Relaxed structures: HfSi

Films of HfSi with (100) faces were cut to different thicknesses. Each has the bulk's composition, and bare surfaces. The in-plane lattice was held at the bulk's, and all atoms relaxed.

The (100) surface of HfSi (Pnma), 13.7 Å film, relaxed in r2SCAN (VASP):
16
Lattice="3.7699 0 0 0 5.2209 0 0 0 25.6412" pbc="T T F"
Hf 0.942 2.008 6.788
Si 0.942 4.566 7.196
Si 2.827 0.664 7.953
Hf 2.827 3.235 8.881
Hf 0.942 0.65 9.889
Si 0.942 3.322 10.807
Si 2.827 1.883 11.396
Hf 2.827 4.557 12.304
Hf 0.942 1.946 13.337
Si 0.942 4.493 14.245
Si 2.827 0.711 14.835
Hf 2.827 3.261 15.752
Hf 0.942 0.625 16.76
Si 0.942 3.274 17.689
Si 2.827 1.955 18.445
Hf 2.827 4.619 18.853

The (100) surface of HfSi (Pnma), 13.7 Å film, relaxed in PBEsol (GPAW):
16
Lattice="3.7667 0 0 0 5.2103 0 0 0 25.6412" pbc="T T F"
Hf 0.942 2.007 6.794
Si 0.942 4.557 7.211
Si 2.825 0.668 7.971
Hf 2.825 3.231 8.889
Hf 0.942 0.647 9.9
Si 0.942 3.318 10.811
Si 2.825 1.87 11.401
Hf 2.825 4.544 12.307
Hf 0.942 1.939 13.335
Si 0.942 4.476 14.24
Si 2.825 0.713 14.83
Hf 2.825 3.252 15.741
Hf 0.942 0.626 16.752
Si 0.942 3.273 17.67
Si 2.825 1.952 18.43
Hf 2.825 4.612 18.847
